Relaxed structures from a DFT study of interstitial Na in In2O3 (Ia-3)

They can include metastable forms and reference structures, such as a clean host or a free molecule. Learned potentials proposed many of the starting structures, and made any amorphous part.

A periodic cell (In32NaO48, charge +1), relaxed in r2SCAN:
81
Lattice="0 0 -10.1568 0 10.1568 0 10.1568 0 0" pbc="T T T"
In 5.07 0.006 -10.152
O 3.592 1.346 -9.178
O 6.503 3.738 -9.19
O 1.428 6.414 -9.185
O 8.699 8.78 -9.183
Na 1.323 1.321 -8.839
O 9.222 1.396 -8.825
O 0.986 3.591 -8.817
O 3.746 4.122 -8.766
O 6.057 6.506 -8.819
O 4.124 8.711 -8.798
O 1.338 9.222 -8.767
O 6.415 0.977 -8.735
O 8.825 6.026 -8.733
In 5.066 2.539 -7.964
In 0.003 7.61 -7.961
In 7.96 0.006 -7.619
In 2.199 5.066 -7.622
In 7.255 5.087 -7.623
In 2.98 10.028 -7.513
In 5.111 7.592 -7.26
In 10.03 2.649 -7.183
O 1.347 0.985 -6.572
O 8.766 4.175 -6.451
O 3.739 6.032 -6.513
O 6.429 9.192 -6.504
O 4.122 1.396 -6.417
O 6.033 3.648 -6.425
O 0.973 6.502 -6.424
O 9.199 8.75 -6.433
O 8.712 1.364 -6.038
O 1.397 3.745 -6.041
O 6.511 6.417 -6.042
O 3.712 8.766 -5.987
In 0.006 0.011 -5.094
In 5.106 -0.001 -5.059
In 2.54 2.198 -5.097
In 7.592 2.902 -5.052
In 0 5.104 -5.057
In 5.081 5.08 -5.082
In 2.54 7.254 -5.075
In 7.627 7.967 -5.085
O 6.507 1.343 -4.106
O 3.649 3.737 -4.13
O 8.725 6.427 -4.108
O 1.429 8.825 -4.137
O 3.739 0.973 -3.66
O 0.978 1.427 -3.749
O 9.193 3.658 -3.734
O 6.419 4.121 -3.652
O 1.344 6.056 -3.657
O 4.121 6.51 -3.744
O 6.055 8.723 -3.736
O 8.819 9.202 -3.659
In 5.089 2.539 -2.908
In 10.15 7.612 -2.918
In 2.202 0.002 -2.553
In 2.903 5.109 -2.57
In 7.245 10.148 -2.55
In 7.968 5.078 -2.536
In 0.007 2.543 -2.204
In 5.079 7.626 -2.194
O 8.781 0.98 -1.465
O 1.364 4.123 -1.451
O 4.175 3.71 -1.396
O 6.428 6.054 -1.438
O 0.981 8.698 -1.382
O 3.73 9.199 -1.412
O 6.027 1.428 -1.338
O 9.203 6.504 -1.344
O 8.751 3.73 -0.964
O 3.659 6.428 -0.97
O 6.504 8.819 -0.96
O 1.396 1.336 -0.941
In 9.992 9.991 -0.172
In 2.648 2.979 -0.132
In 7.611 2.201 -0.004
In 0.011 5.069 0
In 5.104 5.105 -0.007
In 7.612 7.244 -0.014
In 2.544 7.958 0.001

A periodic cell (In32NaO48, charge +1), relaxed in r2SCAN:
81
Lattice="0 0 -10.1568 0 10.1568 0 10.1568 0 0" pbc="T T T"
In 0.011 5.073 -10.141
O 3.65 1.344 -9.198
O 6.478 3.725 -9.219
O 1.453 6.419 -9.188
O 8.709 8.814 -9.157
O 9.189 1.453 -8.814
O 0.976 3.655 -8.809
O 6.077 6.523 -8.812
O 4.093 8.733 -8.822
O 1.352 9.219 -8.756
O 6.412 0.984 -8.733
O 3.742 4.124 -8.736
O 8.813 6.078 -8.71
In 5.05 2.537 -7.971
In 0.13 7.651 -7.965
In 7.269 4.947 -7.652
In 2.881 0.019 -7.624
In 7.965 0.129 -7.583
In 2.197 5.056 -7.609
Na 7.617 7.616 -7.617
In 0.028 2.539 -7.263
In 4.948 7.583 -7.269
O 1.335 0.952 -6.498
O 8.821 4.093 -6.501
O 3.726 6.015 -6.478
O 6.42 9.156 -6.525
O 4.102 1.421 -6.425
O 6.045 3.623 -6.42
O 0.985 6.5 -6.412
O 9.157 8.709 -6.421
O 6.525 6.42 -6.076
O 8.756 1.351 -6.016
O 1.428 3.732 -6.036
O 3.624 8.814 -6.045
In 5.066 0.003 -5.093
In 2.534 2.187 -5.066
In 7.625 2.88 -5.057
In 0.003 5.074 -5.074
In 5.093 5.065 -5.074
In 0.003 10.141 -5.066
In 2.538 7.263 -5.049
In 7.583 7.965 -4.948
O 6.497 1.334 -4.125
O 3.658 3.732 -4.116
O 8.733 6.412 -4.093
O 1.421 8.809 -4.101
O 3.733 0.962 -3.658
O 0.962 1.419 -3.732
O 9.198 3.65 -3.733
O 6.425 4.101 -3.656
O 1.345 6.035 -3.651
O 4.125 6.497 -3.742
O 6.015 8.755 -3.725
O 8.814 9.188 -3.623
In 5.067 2.534 -2.889
In 0.022 7.608 -2.88
In 2.189 0.01 -2.534
In 7.263 0.028 -2.538
In 7.972 5.048 -2.539
In 2.889 5.066 -2.543
In 0.011 2.543 -2.188
In 5.057 7.624 -2.197
O 6.421 6.045 -1.453
O 8.81 0.975 -1.421
O 1.345 4.114 -1.419
O 9.22 6.478 -1.352
O 3.733 9.197 -1.427
O 6.037 1.426 -1.344
O 4.115 3.657 -1.345
O 0.952 8.736 -1.334
O 1.42 1.344 -0.962
O 8.737 3.742 -0.952
O 3.657 6.423 -0.976
O 6.502 8.821 -0.984
In 7.652 7.268 -0.129
In 5.074 0.002 -0.003
In 10.141 0.011 -0.003
In 7.609 2.197 -0.021
In 2.543 2.889 -0.011
In 5.074 5.092 -0.011
In 2.539 7.969 -0.028

A periodic cell (In64NaO96, charge +1), relaxed in r2SCAN:
161
Lattice="-10.1568 -10.1568 0 -10.1568 0 -10.1568 0 -10.1568 -10.1568" pbc="T T T"
O -11.621 -11.534 -19.34
Na -18.998 -18.998 -18.998
O -14.265 -13.812 -18.968
O -16.577 -16.198 -18.92
In -13.043 -15.242 -17.771
In -12.36 -10.152 -17.773
In -15.24 -12.699 -17.433
In -10.287 -7.512 -17.339
O -16.581 -14.281 -16.669
O -13.894 -11.127 -16.663
O -8.813 -9.182 -16.724
O -16.198 -18.92 -16.577
O -14.281 -16.669 -16.58
O -11.124 -11.566 -16.592
O -18.92 -16.577 -16.198
O -13.814 -13.896 -16.207
O -11.602 -8.794 -16.194
In -10.153 -10.154 -15.251
In -12.699 -17.433 -15.24
In -15.236 -15.236 -15.236
In -17.771 -13.043 -15.242
In -12.7 -12.353 -15.239
In -7.621 -7.965 -15.248
In -10.156 -5.058 -15.211
O -13.812 -18.967 -14.264
O -16.669 -16.581 -14.281
O -11.585 -13.893 -14.272
O -8.734 -11.498 -14.286
O -13.815 -8.827 -14.268
O -11.127 -16.663 -13.894
O -16.207 -13.815 -13.896
O -14.272 -11.585 -13.893
O -9.191 -8.733 -13.918
O -11.129 -6.506 -13.896
O -13.895 -16.207 -13.814
O -18.968 -14.265 -13.812
O -8.827 -14.268 -13.815
O -11.501 -11.12 -13.825
O -6.422 -9.19 -13.818
In -15.242 -17.771 -13.043
In -10.167 -12.693 -13.046
In -17.433 -15.24 -12.699
In -12.353 -15.239 -12.7
In -13.046 -10.167 -12.693
In -7.964 -10.162 -12.706
In -2.915 -10.164 -12.714
In -12.354 -5.084 -12.693
In -10.152 -17.773 -12.36
In -15.239 -12.7 -12.353
In -5.084 -12.693 -12.354
In -10.162 -7.625 -12.359
O -11.534 -19.34 -11.621
O -8.794 -16.194 -11.602
O -13.893 -14.272 -11.585
O -16.592 -11.125 -11.566
O -6.423 -11.128 -11.588
O -11.508 -9.191 -11.586
O -8.822 -6.051 -11.589
O -11.12 -13.825 -11.501
O -19.339 -11.621 -11.534
O -9.191 -11.585 -11.508
O -14.286 -8.734 -11.498
O -4.118 -8.732 -11.499
O -6.054 -6.505 -11.505
O -11.125 -3.65 -11.501
O -11.566 -16.593 -11.125
O -16.663 -13.894 -11.127
O -6.506 -13.896 -11.129
O -13.825 -11.501 -11.12
O -3.65 -11.501 -11.125
O -8.74 -8.822 -11.139
O -11.587 -6.423 -11.128
In -7.512 -17.339 -10.287
In -10.154 -15.251 -10.154
In -5.058 -15.211 -10.156
In -12.693 -13.046 -10.167
In -17.773 -12.36 -10.152
In -7.624 -12.359 -10.162
In -15.25 -10.153 -10.155
In -10.163 -10.163 -10.163
In -5.083 -10.16 -10.159
In -12.706 -7.964 -10.162
In -2.544 -7.962 -10.156
In -7.624 -7.281 -10.165
In -10.159 -5.083 -10.161
In -5.083 -5.085 -10.167
In -12.714 -2.915 -10.164
O -8.734 -13.918 -9.191
O -11.586 -11.508 -9.191
O -16.724 -8.812 -9.182
O -6.508 -8.821 -9.192
O -13.818 -6.422 -9.19
O -3.656 -6.424 -9.192
O -8.737 -3.731 -9.187
O -9.182 -16.724 -8.813
O -14.269 -13.815 -8.827
O -16.194 -11.602 -8.794
O -6.05 -11.589 -8.822
O -0.939 -8.765 -8.823
O -11.139 -8.74 -8.822
O -9.193 -6.508 -8.822
O -8.823 -0.939 -8.765
O -11.498 -14.286 -8.734
O -8.822 -11.139 -8.74
O -13.918 -9.19 -8.733
O -3.731 -9.187 -8.737
O -6.423 -6.052 -8.742
O -11.499 -4.117 -8.732
In -10.162 -12.706 -7.964
In -15.247 -7.621 -7.965
In -5.089 -7.623 -7.965
In -10.156 -2.544 -7.962
In -7.966 -15.247 -7.621
In -12.359 -10.162 -7.625
In -7.281 -10.165 -7.624
In -7.966 -5.089 -7.624
In -2.91 -5.072 -7.631
In -17.339 -10.287 -7.512
In -10.165 -7.625 -7.282
In -5.053 -2.573 -7.262
O -13.895 -11.13 -6.506
O -8.821 -9.193 -6.508
O -11.505 -6.055 -6.505
O -1.393 -5.984 -6.454
O -6.426 -4.12 -6.509
O -9.19 -13.818 -6.422
O -11.128 -11.588 -6.423
O -6.052 -8.742 -6.423
O -4.12 -6.509 -6.426
O -9.192 -3.656 -6.424
O -6.505 -11.505 -6.054
O -11.589 -8.822 -6.051
O -8.742 -6.423 -6.052
O -3.652 -3.747 -6.042
O -6.454 -1.394 -5.983
In -12.693 -12.354 -5.084
In -15.211 -10.156 -5.058
In -10.161 -10.159 -5.083
In -5.085 -10.167 -5.083
In -7.624 -7.966 -5.089
In -2.573 -7.262 -5.053
In -10.167 -5.083 -5.085
In -5.086 -5.086 -5.086
In -7.631 -2.91 -5.072
O -8.732 -11.499 -4.117
O -6.509 -6.426 -4.12
O -1.437 -3.74 -4.108
O -11.501 -11.125 -3.65
O -6.425 -9.192 -3.656
O -9.188 -8.737 -3.731
O -3.747 -6.042 -3.652
O -6.042 -3.653 -3.747
O -4.108 -1.437 -3.74
In -10.164 -12.714 -2.915
In -5.072 -7.631 -2.909
In -7.263 -5.053 -2.573
In -7.962 -10.156 -2.544
O -5.983 -6.454 -1.393
O -3.74 -4.108 -1.437
O -8.765 -8.823 -0.939
In -0.175 -0.175 -0.175

A periodic cell (In32NaO48, charge +1), relaxed in HSE06:
81
Lattice="0 0 -10.1568 0 10.1568 0 10.1568 0 0" pbc="T T T"
In 0.007 5.068 -10.153
In 2.543 7.962 -10.152
O 3.603 1.354 -9.183
O 6.5 3.738 -9.189
O 1.424 6.414 -9.185
O 8.704 8.78 -9.186
Na 1.323 1.321 -8.839
O 9.213 1.396 -8.82
O 0.981 3.602 -8.809
O 3.743 4.122 -8.77
O 6.06 6.503 -8.818
O 4.125 8.719 -8.793
O 1.343 9.213 -8.766
O 6.415 0.977 -8.739
O 8.822 6.033 -8.735
In 5.067 2.539 -7.968
In 0.006 7.612 -7.961
In 7.962 0.01 -7.62
In 2.196 5.066 -7.623
In 7.256 5.085 -7.625
In 2.982 10.034 -7.517
In 5.111 7.59 -7.261
In 10.035 2.645 -7.181
O 1.354 0.98 -6.56
O 8.768 4.167 -6.452
O 3.735 6.035 -6.512
O 6.433 9.189 -6.502
O 4.123 1.392 -6.42
O 6.036 3.651 -6.428
O 0.974 6.5 -6.425
O 9.195 8.753 -6.436
O 8.72 1.369 -6.038
O 1.393 3.742 -6.04
O 6.508 6.418 -6.046
O 3.711 8.767 -5.995
In 0.01 0.006 -5.094
In 5.106 0 -5.059
In 2.54 2.195 -5.096
In 7.591 2.901 -5.053
In 0.001 5.103 -5.057
In 5.078 5.077 -5.085
In 2.538 7.255 -5.077
In 7.627 7.967 -5.085
O 6.503 1.345 -4.103
O 3.652 3.734 -4.128
O 8.729 6.427 -4.107
O 1.429 8.821 -4.129
O 3.738 0.973 -3.663
O 0.978 1.423 -3.748
O 9.19 3.66 -3.73
O 6.419 4.116 -3.656
O 1.345 6.06 -3.66
O 4.117 6.506 -3.744
O 6.056 8.729 -3.735
O 8.818 9.197 -3.664
In 5.085 2.537 -2.906
In 10.148 7.611 -2.916
In 2.902 5.109 -2.572
In 7.247 10.148 -2.551
In 2.202 0.005 -2.55
In 7.968 5.077 -2.537
In 0.011 2.542 -2.201
In 5.078 7.626 -2.196
O 8.781 0.977 -1.459
O 4.168 3.711 -1.395
O 1.369 4.125 -1.443
O 6.428 6.055 -1.434
O 0.977 8.702 -1.383
O 3.727 9.194 -1.41
O 6.034 1.428 -1.341
O 9.198 6.498 -1.345
O 8.753 3.726 -0.969
O 3.661 6.432 -0.973
O 6.499 8.818 -0.965
O 1.396 1.341 -0.949
In 9.993 9.992 -0.171
In 2.646 2.981 -0.128
In 5.069 0.01 0.001
In 7.613 2.201 0
In 5.103 5.105 -0.006
In 7.611 7.246 -0.015

A periodic cell (In32NaO48, net moment 1 μB), relaxed in HSE06:
81
Lattice="0 0 -10.1568 0 10.1568 0 10.1568 0 0" pbc="T T T"
In 5.071 0.005 -10.153
O 3.598 1.348 -9.179
O 6.5 3.737 -9.189
O 1.425 6.415 -9.182
O 8.702 8.78 -9.181
Na 1.324 1.321 -8.839
O 9.217 1.396 -8.822
O 0.986 3.596 -8.815
O 3.745 4.121 -8.768
O 6.06 6.502 -8.818
O 4.124 8.714 -8.797
O 1.341 9.216 -8.767
O 6.416 0.98 -8.738
O 8.822 6.028 -8.737
In 5.067 2.54 -7.963
In 0.001 7.61 -7.96
In 7.96 0.006 -7.619
In 2.2 5.067 -7.622
In 7.256 5.085 -7.624
In 2.984 10.029 -7.513
In 5.111 7.591 -7.261
In 10.031 2.649 -7.18
O 1.349 0.984 -6.566
O 3.738 6.035 -6.51
O 6.431 9.189 -6.501
O 4.121 1.394 -6.418
O 6.036 3.651 -6.426
O 8.766 4.17 -6.45
O 0.975 6.499 -6.425
O 9.195 8.751 -6.433
O 8.715 1.365 -6.039
O 1.395 3.745 -6.042
O 6.508 6.418 -6.046
O 3.714 8.765 -5.991
In 0.006 0.009 -5.092
In 2.541 2.199 -5.096
In 7.592 2.901 -5.052
In -0.001 5.103 -5.058
In 5.08 5.079 -5.082
In 2.539 7.256 -5.076
In 7.626 7.966 -5.084
In 5.106 10.155 -5.059
O 6.503 1.344 -4.103
O 3.652 3.736 -4.127
O 8.728 6.428 -4.106
O 1.426 8.822 -4.134
O 3.738 0.975 -3.663
O 0.981 1.424 -3.747
O 9.19 3.662 -3.733
O 6.42 4.117 -3.655
O 1.345 6.059 -3.661
O 4.117 6.507 -3.743
O 6.057 8.727 -3.734
O 8.818 9.197 -3.661
In 5.087 2.539 -2.907
In 10.15 7.611 -2.915
In 2.203 0.001 -2.553
In 2.902 5.11 -2.571
In 7.247 10.149 -2.55
In 7.967 5.078 -2.536
In 0.006 2.544 -2.204
In 5.079 7.626 -2.196
O 8.78 0.981 -1.462
O 4.17 3.712 -1.397
O 1.365 4.123 -1.448
O 6.428 6.057 -1.435
O 0.982 8.7 -1.383
O 3.73 9.195 -1.412
O 6.029 1.425 -1.341
O 9.198 6.502 -1.346
O 8.752 3.729 -0.967
O 3.662 6.43 -0.973
O 6.502 8.817 -0.965
O 1.396 1.339 -0.946
In 9.992 9.991 -0.172
In 2.648 2.982 -0.132
In 7.611 2.202 -0.005
In 0.009 5.071 -0.001
In 5.104 5.104 -0.007
In 7.612 7.247 -0.013
In 2.545 7.958 0.001

A periodic cell (In32NaO48, charge +1), relaxed in DD-RSH-CAM:
81
Lattice="0 0 -10.1568 0 10.1568 0 10.1568 0 0" pbc="T T T"
In 0.005 5.069 -10.155
In 2.542 7.964 -10.154
O 3.61 1.36 -9.183
O 6.495 3.734 -9.187
O 1.416 6.419 -9.184
O 8.714 8.778 -9.19
Na 1.324 1.322 -8.838
O 9.213 1.392 -8.814
O 0.981 3.608 -8.803
O 3.74 4.121 -8.775
O 6.062 6.494 -8.813
O 4.123 8.727 -8.789
O 1.349 9.212 -8.77
O 6.42 0.978 -8.747
O 8.817 6.035 -8.742
In 5.069 2.539 -7.969
In 0.004 7.612 -7.962
In 7.965 0.008 -7.621
In 2.194 5.068 -7.623
In 7.257 5.084 -7.624
In 2.986 10.04 -7.52
In 5.111 7.59 -7.261
In 10.041 2.642 -7.178
O 1.361 0.98 -6.553
O 3.731 6.038 -6.505
O 6.437 9.187 -6.496
O 4.122 1.387 -6.423
O 6.038 3.657 -6.432
O 8.768 4.158 -6.45
O 0.976 6.494 -6.429
O 9.192 8.758 -6.44
O 8.728 1.373 -6.04
O 1.388 3.739 -6.041
O 6.501 6.422 -6.05
O 3.714 8.767 -6.004
In 0.009 0.004 -5.093
In 2.54 2.194 -5.094
In 7.592 2.902 -5.053
In -0.001 5.102 -5.058
In 5.078 5.077 -5.085
In 2.54 7.256 -5.078
In 7.626 7.967 -5.084
In 5.105 10.155 -5.06
O 6.494 1.349 -4.101
O 3.658 3.731 -4.125
O 8.737 6.431 -4.106
O 1.422 8.817 -4.127
O 3.734 0.975 -3.668
O 0.979 1.415 -3.743
O 9.188 3.666 -3.726
O 6.423 4.112 -3.663
O 1.35 6.061 -3.669
O 4.114 6.499 -3.74
O 6.057 8.736 -3.731
O 8.814 9.192 -3.67
In 5.084 2.538 -2.905
In 10.15 7.609 -2.917
In 2.903 5.109 -2.572
In 7.246 10.149 -2.553
In 2.2 0.004 -2.55
In 7.968 5.078 -2.538
In 0.009 2.541 -2.199
In 5.079 7.625 -2.196
O 8.778 0.973 -1.449
O 4.159 3.713 -1.395
O 1.373 4.122 -1.436
O 6.432 6.056 -1.426
O 0.973 8.712 -1.385
O 3.723 9.191 -1.404
O 6.037 1.421 -1.346
O 9.193 6.492 -1.349
O 8.758 3.722 -0.971
O 3.667 6.437 -0.975
O 6.493 8.813 -0.97
O 1.393 1.348 -0.95
In 10 9.998 -0.164
In 2.642 2.985 -0.121
In 5.069 0.009 -0.001
In 7.613 2.2 -0.002
In 5.103 5.104 -0.007
In 7.61 7.246 -0.013

A periodic cell (In32NaO48, net moment 1 μB), relaxed in DD-RSH-CAM:
81
Lattice="0 0 -10.1568 0 10.1568 0 10.1568 0 0" pbc="T T T"
In 0.003 5.069 -10.153
In 2.544 7.963 -10.153
O 3.608 1.359 -9.182
O 6.494 3.734 -9.189
O 1.417 6.418 -9.184
O 8.712 8.776 -9.188
Na 1.322 1.32 -8.841
O 9.213 1.389 -8.813
O 0.982 3.607 -8.803
O 3.74 4.124 -8.776
O 6.064 6.495 -8.814
O 4.127 8.728 -8.79
O 1.35 9.212 -8.773
O 6.419 0.978 -8.746
O 8.817 6.035 -8.741
In 5.07 2.54 -7.968
In 0.006 7.612 -7.962
In 7.964 0.009 -7.619
In 2.195 5.069 -7.622
In 7.257 5.084 -7.625
In 2.989 10.035 -7.516
In 5.11 7.589 -7.262
In 10.036 2.646 -7.175
O 1.36 0.981 -6.555
O 3.731 6.038 -6.503
O 6.437 9.187 -6.494
O 4.124 1.386 -6.422
O 6.038 3.659 -6.432
O 8.766 4.161 -6.448
O 0.974 6.493 -6.428
O 9.192 8.757 -6.441
O 8.729 1.372 -6.036
O 1.387 3.74 -6.039
O 6.499 6.423 -6.05
O 3.715 8.766 -6.001
In 0.01 0.003 -5.093
In 2.541 2.194 -5.093
In 7.59 2.9 -5.053
In -0.001 5.103 -5.057
In 5.077 5.077 -5.085
In 2.538 7.257 -5.078
In 7.626 7.967 -5.085
In 5.106 10.155 -5.059
O 6.495 1.348 -4.099
O 3.66 3.731 -4.124
O 8.736 6.431 -4.106
O 1.422 8.816 -4.127
O 3.735 0.974 -3.669
O 0.979 1.416 -3.744
O 9.187 3.668 -3.726
O 6.424 4.112 -3.664
O 1.349 6.063 -3.668
O 4.113 6.499 -3.739
O 6.057 8.735 -3.732
O 8.813 9.192 -3.671
In 5.084 2.537 -2.905
In 10.148 7.61 -2.916
In 2.201 0.005 -2.55
In 2.901 5.109 -2.573
In 7.247 10.148 -2.553
In 7.968 5.078 -2.537
In 0.01 2.543 -2.199
In 5.079 7.625 -2.195
O 8.777 0.974 -1.451
O 4.161 3.715 -1.397
O 1.373 4.126 -1.434
O 6.432 6.056 -1.427
O 0.975 8.711 -1.387
O 3.722 9.191 -1.405
O 6.037 1.421 -1.347
O 9.193 6.491 -1.35
O 1.389 1.348 -0.95
O 8.758 3.721 -0.972
O 3.669 6.436 -0.976
O 6.492 8.813 -0.97
In 9.993 9.992 -0.171
In 2.646 2.988 -0.127
In 5.07 0.009 -0.003
In 7.613 2.2 0
In 5.104 5.105 -0.007
In 7.611 7.247 -0.015
